Relaxed structures: WMoGe2Si2

In WMoGe2Si2, every Mo atom was replaced by V or Ta. Each began in the structure of WMoGe2Si2, and the atoms and the lattice relaxed within its symmetry.

WMoGe2Si2 (P4/mmm), relaxed in PBE (GPAW):
{"group": "P4/mmm", "cell": {"a": 3.28, "c": 8.09}, "sites": [["Ge", "2h", 0.5, 0.5, 0.1665], ["Mo", "1a", 0, 0, 0], ["Si", "2g", 0, 0, 0.34], ["W", "1d", 0.5, 0.5, 0.5]]}

WMoGe2Si2 (P4/mmm), relaxed in optB88-vdW (SIESTA):
{"group": "P4/mmm", "cell": {"a": 3.304, "c": 8.16}, "sites": [["Ge", "2h", 0.5, 0.5, 0.1659], ["Mo", "1a", 0, 0, 0], ["Si", "2g", 0, 0, 0.3407], ["W", "1d", 0.5, 0.5, 0.5]]}

WTaGe2Si2 (P4/mmm), relaxed in PBE (GPAW):
{"group": "P4/mmm", "cell": {"a": 3.307, "c": 8.25}, "sites": [["Ge", "2h", 0.5, 0.5, 0.1722], ["Si", "2g", 0, 0, 0.3425], ["Ta", "1a", 0, 0, 0], ["W", "1d", 0.5, 0.5, 0.5]]}

WTaGe2Si2 (P4/mmm), relaxed in optB88-vdW (SIESTA):
{"group": "P4/mmm", "cell": {"a": 3.33, "c": 8.29}, "sites": [["Ge", "2h", 0.5, 0.5, 0.1703], ["Si", "2g", 0, 0, 0.3427], ["Ta", "1a", 0, 0, 0], ["W", "1d", 0.5, 0.5, 0.5]]}
